Relaxed structures: Tm3PbB

In Tm3PbB, every Tm atom was replaced by Sc, Y, La or Er. Each began in the structure of Tm3PbB, and the atoms and the lattice relaxed within its symmetry.

Sc3PbB (Pm-3m), relaxed in PBEsol (VASP):
{"group": "Pm-3m", "cell": {"a": 4.63}, "sites": [["B", "1b", 0.5, 0.5, 0.5], ["Pb", "1a", 0, 0, 0], ["Sc", "3c", 0, 0.5, 0.5]]}

Y3PbB (Pm-3m), relaxed in r2SCAN (VASP):
{"group": "Pm-3m", "cell": {"a": 5.042}, "sites": [["B", "1b", 0.5, 0.5, 0.5], ["Pb", "1a", 0, 0, 0], ["Y", "3c", 0, 0.5, 0.5]]}

La3PbB (Pm-3m), relaxed in r2SCAN (VASP):
{"group": "Pm-3m", "cell": {"a": 5.345}, "sites": [["B", "1b", 0.5, 0.5, 0.5], ["La", "3c", 0, 0.5, 0.5], ["Pb", "1a", 0, 0, 0]]}

Er3PbB (Pm-3m), spin-polarized, relaxed in r2SCAN (VASP):
{"group": "Pm-3m", "cell": {"a": 4.975}, "sites": [["B", "1b", 0.5, 0.5, 0.5], ["Er", "3c", 0, 0.5, 0.5], ["Pb", "1a", 0, 0, 0]]}

La3PbB (Pm-3m), held on the lattice of Tm3PbB, relaxed in PBEsol (VASP):
{"group": "Pm-3m", "cell": {"a": 4.947}, "sites": [["B", "1b", 0.5, 0.5, 0.5], ["La", "3c", 0, 0.5, 0.5], ["Pb", "1a", 0, 0, 0]]}

La3PbB (Pm-3m), held on the lattice of Tm3PbB, relaxed in r2SCAN (VASP):
{"group": "Pm-3m", "cell": {"a": 4.982}, "sites": [["B", "1b", 0.5, 0.5, 0.5], ["La", "3c", 0, 0.5, 0.5], ["Pb", "1a", 0, 0, 0]]}
